Relaxed structures: InGaSb2

The amount of Pb in InGaSb2 was varied, by putting it in place of one Ga atom (site 1 of 3) in cells of 36 and 24 atoms. In each cell the atoms and the lattice relaxed.

Pb substituting for Ga (site 1 of 3) in InGaSb2 (P3m1), 11.1% Pb, relaxed in PBEsol (VASP):
{"group": "P31m", "cell": {"a": 7.813, "c": 21.952}, "sites": [["Ga", "1a", 0, 0, 0.3379], ["Ga", "2b", "1/3", "2/3", 0.337], ["Ga", "2b", "1/3", "2/3", 0.8249], ["Ga", "3c", 0, 0.6641, 0.6675], ["In", "3c", 0, 0.3331, 0.501], ["In", "3c", 0, 0.3376, 0.997], ["In", "3c", 0, 0.6681, 0.171], ["Pb", "1a", 0, 0, 0.8314], ["Sb", "1a", 0, 0, 0.2172], ["Sb", "1a", 0, 0, 0.6986], ["Sb", "2b", "1/3", "2/3", 0.2159], ["Sb", "2b", "1/3", "2/3", 0.7043], ["Sb", "3c", 0, 0.3336, 0.3726], ["Sb", "3c", 0, 0.3649, 0.8685], ["Sb", "3c", 0, 0.6661, 0.5469], ["Sb", "3c", 0, 0.6701, 0.0425]]}

Pb substituting for Ga (site 1 of 3) in InGaSb2 (P3m1), 16.7% Pb, spin-polarized, relaxed in PBEsol (VASP):
24
Lattice="4.511 0 0 -2.2555 3.9067 0 0 0 44.4764" pbc="T T T"
Sb 0 0 2.569
Pb 0 2.604 3.906
Sb 0 2.604 6.96
Ga 2.256 1.302 7.734
Sb 2.256 1.302 10.382
In 0 0 11.398
Sb 0 0 14.219
Ga 0 2.604 14.991
Sb 0 2.604 17.643
In 2.256 1.302 18.643
Sb 2.256 1.302 21.452
In 0 0 22.456
Sb 0 0 25.274
Ga 0 2.604 26.057
Sb 0 2.604 28.716
Ga 2.256 1.302 29.489
Sb 2.256 1.302 32.145
In 0 0 33.137
Sb 0 0 35.965
Ga 0 2.604 36.729
Sb 0 2.604 39.397
In 2.256 1.302 40.383
Sb 2.256 1.302 43.219
In 0 0 44.209
